Relaxed structures: Ga2O3

Biaxial strain was applied to Ga2O3 in the (001) plane. Positive strain is tensile. The atoms and the rest of the lattice relaxed, so that the only stress is the imposed one.

Ga2O3 (C2/m), relaxed in optB88-vdW (VASP):
{"group": "C2/m", "cell": {"a": 12.38, "b": 3.075, "c": 5.864, "beta": 103.71}, "sites": [["Ga", "4i", 0.0906, 0, 0.7951], ["Ga", "4i", 0.1588, 0.5, 0.314], ["O", "4i", 0.0037, 0.5, 0.7443], ["O", "4i", 0.1655, 0, 0.1092], ["O", "4i", 0.1732, 0, 0.5625]]}

Ga2O3 (C2/m), -1.2% biaxial strain in the (001) plane, relaxed in PBEsol (Quantum ESPRESSO):
{"group": "C2/m", "cell": {"a": 12.128, "b": 3.013, "c": 5.86, "beta": 103.63}, "sites": [["Ga", "4i", 0.0938, 0, 0.7997], ["Ga", "4i", 0.1585, 0.5, 0.3159], ["O", "4i", 0.0049, 0.5, 0.7475], ["O", "4i", 0.169, 0, 0.1115], ["O", "4i", 0.1721, 0, 0.5605]]}

Ga2O3 (C2/m), +1.2% biaxial strain in the (001) plane, relaxed in PBEsol (Quantum ESPRESSO):
{"group": "C2/m", "cell": {"a": 12.422, "b": 3.086, "c": 5.773, "beta": 103.86}, "sites": [["Ga", "4i", 0.0881, 0, 0.792], ["Ga", "4i", 0.1589, 0.5, 0.3134], ["O", "4i", 0.003, 0.5, 0.7422], ["O", "4i", 0.1631, 0, 0.1085], ["O", "4i", 0.1739, 0, 0.5642]]}

Ga2O3 (C2/m), +2.4% biaxial strain in the (001) plane, relaxed in PBEsol (Quantum ESPRESSO):
{"group": "C2/m", "cell": {"a": 12.57, "b": 3.123, "c": 5.741, "beta": 104.11}, "sites": [["Ga", "4i", 0.0862, 0, 0.7891], ["Ga", "4i", 0.1587, 0.5, 0.313], ["O", "4i", 0.0027, 0.5, 0.7407], ["O", "4i", 0.1605, 0, 0.1083], ["O", "4i", 0.1746, 0, 0.5661]]}

Ga2O3 (C2/m), +2.4% biaxial strain in the (001) plane, relaxed in optB88-vdW (VASP):
{"group": "C2/m", "cell": {"a": 12.676, "b": 3.149, "c": 5.796, "beta": 104.11}, "sites": [["Ga", "4i", 0.0865, 0, 0.789], ["Ga", "4i", 0.1587, 0.5, 0.3126], ["O", "4i", 0.0028, 0.5, 0.741], ["O", "4i", 0.1607, 0, 0.1081], ["O", "4i", 0.1746, 0, 0.5659]]}

Ga2O3 (C2/m), +2.4% biaxial strain in the (001) plane, other dimensions held, relaxed in PBEsol (Quantum ESPRESSO):
{"group": "C2/m", "cell": {"a": 12.57, "b": 3.123, "c": 5.821, "beta": 104.02}, "sites": [["Ga", "4i", 0.0875, 0, 0.7914], ["Ga", "4i", 0.1581, 0.5, 0.3141], ["O", "4i", 0.0038, 0.5, 0.7408], ["O", "4i", 0.1596, 0, 0.1096], ["O", "4i", 0.1747, 0, 0.5666]]}
